Relaxed structures: MoGeSi

Films of MoGeSi with (110) faces were cut to different thicknesses. Each has the bulk's composition, and bare surfaces. Indices refer to the conventional cell of the ordered crystal (C2/m). On the tetragonal axes of the simpler crystal in which Si and Ge aren't told apart, (110) is of the type {101}. The in-plane lattice was held at the bulk's, and all atoms relaxed.

The (110) surface of MoGeSi (C2/m), 6.0 Å film, relaxed in PBEsol (GPAW):
12
Lattice="6.5058 0.0008 0 -1.6236 4.3156 0 0 0 18.0422" pbc="T T F"
Ge 0.066 0.529 6.573
Si 3.182 0.545 6.704
Mo 0.056 3.034 7.59
Mo 3.195 3.029 7.569
Si 1.633 1.265 8.529
Ge 4.876 1.254 8.48
Si 1.625 3.706 9.513
Ge 4.888 3.717 9.563
Mo 0.063 1.942 10.473
Mo 3.202 1.937 10.452
Si 1.699 0.11 11.338
Ge 4.815 0.127 11.469

The (110) surface of MoGeSi (C2/m), 9.0 Å film, relaxed in PBEsol (GPAW):
18
Lattice="6.5058 0.0008 0 -1.6236 4.3156 0 0 0 21.0489" pbc="T T F"
Ge 0.062 0.527 6.56
Si 3.198 0.527 6.686
Mo 0.044 3.049 7.604
Mo 3.206 3.045 7.596
Si 1.643 1.271 8.509
Ge 4.87 1.253 8.46
Si 1.599 3.699 9.501
Ge 4.909 3.715 9.513
Mo 0.049 1.89 10.537
Mo 3.209 1.861 10.512
Ge 4.855 0.036 11.536
Si 1.659 0.052 11.547
Si 1.615 2.479 12.54
Ge 4.894 2.499 12.588
Mo 3.214 0.702 13.445
Mo 0.052 0.705 13.453
Si 0.06 3.224 14.363
Ge 3.196 3.224 14.489

The (110) surface of MoGeSi (C2/m), 12.0 Å film, relaxed in PBEsol (GPAW):
24
Lattice="6.5058 0.0008 0 -1.6236 4.3156 0 0 0 24.0556" pbc="T T F"
Ge 0.066 0.517 6.556
Si 3.191 0.522 6.679
Mo 0.046 3.043 7.603
Mo 3.204 3.041 7.595
Ge 4.865 1.245 8.454
Si 1.646 1.264 8.51
Si 1.598 3.684 9.501
Ge 4.91 3.707 9.505
Mo 3.213 1.855 10.534
Mo 0.045 1.877 10.552
Ge 4.846 0.034 11.523
Si 1.663 0.055 11.538
Si 1.595 2.476 12.517
Ge 4.918 2.497 12.533
Mo 0.045 0.676 13.521
Mo 3.212 0.654 13.504
Ge 3.23 3.14 14.551
Si 0.037 3.162 14.555
Si 1.612 1.267 15.545
Ge 4.898 1.286 15.601
Mo 1.589 3.804 16.452
Mo 4.936 3.806 16.461
Si 0.067 2.008 17.376
Ge 3.192 2.013 17.499
